Cubic V6TeSe from first principles

V6TeSe was derived from V3Te (Pm-3n) by replacing 50% of the Te by Se in an ordered pattern.

We optimised the atoms and lattice with plane-wave r2SCAN in VASP, keeping the symmetry. For comparison we relaxed it with the hybrid HSE06 (VASP) and PBEsol (VASP).

Computing times, on virtual CPUs of a shared Intel Xeon server
Method | k-points | One run
r2SCAN (VASP) | 7×7×7 | not given
r2SCAN (GPAW) | 7×7×7 | 2.1 min on 2 CPUs
PBEsol (VASP) | 7×7×7 | not given
SCAN (GPAW) | 7×7×7 | 3.5 min on 2 CPUs
r2SCAN-L (VASP) | 7×7×7 | not given
HSEsol (VASP) | 6×6×6 | not given
HSE06 (VASP) | 6×6×6 | not given
RPA@r2SCAN (VASP) | n/a | not given
PBEsol+DMFT (w2dynamics) | 10×10×10 | not given
One run is the wall time to compute the 8-atom cell from scratch, at fixed geometry with those k-points, plus any analysis of its bands, orbitals and charges, which differs between methods. HSEsol (VASP) takes its exact exchange from every second k-point along each axis. HSE06 (VASP) takes its exact exchange from every second k-point along each axis. The RPA's time for a cell covers about twenty starts of its program, on the primitive cell and several k-meshes, which count as one run. DMFT's k-points and times are for primitive cells, which can have fewer atoms, and one run covers its bands and all the iterations of its loop.

HSE06 tends to make a metal's bands too wide and its moments too large, so a GGA is often nearer to measurement. The density of states is a broadened average over interpolated bands, and can be 20% or more from the value at the Fermi level itself.

data_V6TeSe
_symmetry_space_group_name_H-M 'Pm-3'
_symmetry_Int_Tables_number 200
_cell_length_a 4.8
_cell_length_b 4.8
_cell_length_c 4.8
_cell_angle_alpha 90
_cell_angle_beta 90
_cell_angle_gamma 90
loop_
_atom_site_label
_atom_site_fract_x
_atom_site_fract_y
_atom_site_fract_z
V1 0 0.5 0.2452
Se1 0 0 0
Te1 0.5 0.5 0.5

Property | r2SCAN | HSE06 | PBEsol
Formation energy (eV/atom) | −0.217 | −0.319 | −0.255
Volume per atom (Å³) | 13.83 | 13.48 | 13.51
Bulk modulus (GPa) | 189 | n/a | 195
Density of states within 0.4 eV of E_F (states/eV per atom) | 0.61 | 0.41 | 0.63
Shear modulus (GPa) | 107 | n/a | 110
Debye temperature from elasticity (K) | 515 | n/a | 521

It has no band gap in r2SCAN, and the states at the Fermi level are mainly V d. It has none in HSEsol or HSE06 either. The machine-learned potential PET-OMat-S disagrees on the shear modulus, giving 76 GPa. Dynamical mean-field theory (PBEsol+DMFT in w2dynamics; U = 4.9 eV and J = 0.64 eV on V d; a static U of 3 eV on Se p and 2 eV on Te p) describes the paramagnet at 600 K. Such results depend on U and J, and some true Mott insulators stay metals. The paramagnet is a Fermi liquid. It has a mass enhancement of 1.3 and no large unscreened d moment.

At 0 K, PBEsol finds no imaginary vibration at the zone centre. Its r2SCAN energy of mixing from V3Te and V3Se in the Pm-3n structure is +25 meV/atom. The RPA's numerical error is about 5 meV per atom in a crystal with a clear gap and 15 in one without, or at times three times that, so it doesn't resolve smaller differences. In RPA@r2SCAN (VASP), at the r2SCAN geometry, this crystal's formation energy from the elements is −0.224 eV/atom, and its energy of mixing from V3Te and V3Se in the Pm-3n structure is 23.5 meV/atom.